Relaxed structures: KCl

The outermost plane of K on both faces of a (110) film of KCl was replaced by Na or Rb. The film has 6 atoms in its cell. They relaxed, at the in-plane lattice that an earlier step gave it.

A (110) film of KCl, about 8 Å thick, relaxed in PBE (GPAW):
6
Lattice="3.8213 0 0 0 5.4041 0 0 0 18.4238" pbc="T T F"
Cl 1.911 0 6.5
K 0 2.702 6.572
K 0 0 9.212
Cl 1.911 2.702 9.212
Cl 1.911 0 11.924
K 0 2.702 11.852

A (110) film of KCl, about 8 Å thick, with Na for the outermost K, relaxed in PBE (GPAW):
6
Lattice="3.8213 0 0 0 5.4041 0 0 0 18.4223" pbc="T T F"
Cl 1.911 0 6.661
Na 0 2.702 6.904
K 0 0 9.211
Cl 1.911 2.702 9.211
Na 0 2.702 11.518
Cl 1.911 0 11.762

A (110) film of KCl, about 8 Å thick, with Rb for the outermost K, relaxed in PBE (GPAW):
6
Lattice="3.8213 0 0 0 5.4041 0 0 0 18.4223" pbc="T T F"
Cl 1.911 0 6.431
Rb 0 2.702 6.414
K 0 0 9.211
Cl 1.911 2.702 9.211
Cl 1.911 0 11.992
Rb 0 2.702 12.008
